Relaxed structures: GeSi2N4

Biaxial strain was applied to GeSi2N4 in the (001) plane. Positive strain is tensile. Indices refer to the conventional cell of the ordered crystal (Pm). On the hexagonal axes of the simpler crystal in which Si and Ge aren't told apart, (001) is of the type {10-10}. The atoms and the rest of the lattice relaxed, so that the only stress is the imposed one.

GeSi2N4 (Pm), -2.4% biaxial strain in the (001) plane, relaxed in PBEsol (VASP):
{"group": "Pm", "cell": {"a": 7.571, "b": 2.896, "c": 7.84, "beta": 118.87}, "sites": [["Ge", "1a", 0.2371, 0, 0.8326], ["Ge", "1b", 0.8193, 0.5, 0.5783], ["N", "1a", 0.3314, 0, 0.3094], ["N", "1a", 0.3403, 0, 0.6657], ["N", "1a", 0.7021, 0, 0.0274], ["N", "1a", 0.9743, 0, 0.6505], ["N", "1b", 0.0283, 0.5, 0.3331], ["N", "1b", 0.2941, 0.5, 0.9853], ["N", "1b", 0.6557, 0.5, 0.3163], ["N", "1b", 0.6738, 0.5, 0.7076], ["Si", "1a", 0.1743, 0, 0.4153], ["Si", "1a", 0.6, 0, 0.7732], ["Si", "1b", 0.4005, 0.5, 0.2352], ["Si", "1b", 0.7686, 0.5, 0.1701]]}

GeSi2N4 (Pm), -1.2% biaxial strain in the (001) plane, relaxed in PBEsol (VASP):
{"group": "Pm", "cell": {"a": 7.664, "b": 2.932, "c": 7.802, "beta": 119.31}, "sites": [["Ge", "1a", 0.2382, 0, 0.8318], ["Ge", "1b", 0.8211, 0.5, 0.5844], ["N", "1a", 0.3315, 0, 0.3063], ["N", "1a", 0.3383, 0, 0.6629], ["N", "1a", 0.701, 0, 0.0284], ["N", "1a", 0.9733, 0, 0.658], ["N", "1b", 0.0287, 0.5, 0.3305], ["N", "1b", 0.2994, 0.5, 0.9842], ["N", "1b", 0.6578, 0.5, 0.3193], ["N", "1b", 0.6688, 0.5, 0.706], ["Si", "1a", 0.1737, 0, 0.4099], ["Si", "1a", 0.5966, 0, 0.7714], ["Si", "1b", 0.4037, 0.5, 0.2361], ["Si", "1b", 0.768, 0.5, 0.1707]]}

GeSi2N4 (Pm), +1.2% biaxial strain in the (001) plane, relaxed in PBEsol (VASP):
{"group": "Pm", "cell": {"a": 7.731, "b": 3.003, "c": 7.757, "beta": 119.1}, "sites": [["Ge", "1a", 0.4092, 0, 0.2391], ["Ge", "1b", 0.2274, 0.5, 0.8237], ["N", "1a", 0.0314, 0, 0.3326], ["N", "1a", 0.3001, 0, 0.9717], ["N", "1a", 0.6684, 0, 0.6991], ["N", "1a", 0.6771, 0, 0.335], ["N", "1b", 0.3256, 0.5, 0.3069], ["N", "1b", 0.3368, 0.5, 0.6612], ["N", "1b", 0.7052, 0.5, 0.0294], ["N", "1b", 0.9568, 0.5, 0.6612], ["Si", "1a", 0.7731, 0, 0.1726], ["Si", "1a", 0.8221, 0, 0.5908], ["Si", "1b", 0.1715, 0.5, 0.4092], ["Si", "1b", 0.5952, 0.5, 0.7676]]}

GeSi2N4 (Pm), +2.4% biaxial strain in the (001) plane, relaxed in PBEsol (VASP):
{"group": "Pm", "cell": {"a": 7.699, "b": 3.038, "c": 7.727, "beta": 118.01}, "sites": [["Ge", "1a", 0.4104, 0, 0.2389], ["Ge", "1b", 0.2228, 0.5, 0.8248], ["N", "1a", 0.0343, 0, 0.3333], ["N", "1a", 0.2935, 0, 0.9712], ["N", "1a", 0.6663, 0, 0.6985], ["N", "1a", 0.678, 0, 0.3338], ["N", "1b", 0.3297, 0.5, 0.3092], ["N", "1b", 0.336, 0.5, 0.6627], ["N", "1b", 0.709, 0.5, 0.0296], ["N", "1b", 0.9542, 0.5, 0.6583], ["Si", "1a", 0.7775, 0, 0.1721], ["Si", "1a", 0.8207, 0, 0.5883], ["Si", "1b", 0.1733, 0.5, 0.4116], ["Si", "1b", 0.5943, 0.5, 0.7677]]}

GeSi2N4 (Pm), +2.4% biaxial strain in the (001) plane, other dimensions held, relaxed in PBEsol (VASP):
{"group": "Pm", "cell": {"a": 7.812, "b": 3.038, "c": 7.834, "beta": 118.98}, "sites": [["Ge", "1a", 0.4091, 0, 0.2368], ["Ge", "1b", 0.225, 0.5, 0.8218], ["N", "1a", 0.0335, 0, 0.333], ["N", "1a", 0.2976, 0, 0.9694], ["N", "1a", 0.668, 0, 0.7007], ["N", "1a", 0.6772, 0, 0.3352], ["N", "1b", 0.3267, 0.5, 0.3058], ["N", "1b", 0.3368, 0.5, 0.6612], ["N", "1b", 0.7066, 0.5, 0.0313], ["N", "1b", 0.9546, 0.5, 0.6608], ["Si", "1a", 0.7754, 0, 0.1747], ["Si", "1a", 0.8203, 0, 0.5909], ["Si", "1b", 0.1739, 0.5, 0.4092], ["Si", "1b", 0.5952, 0.5, 0.7694]]}
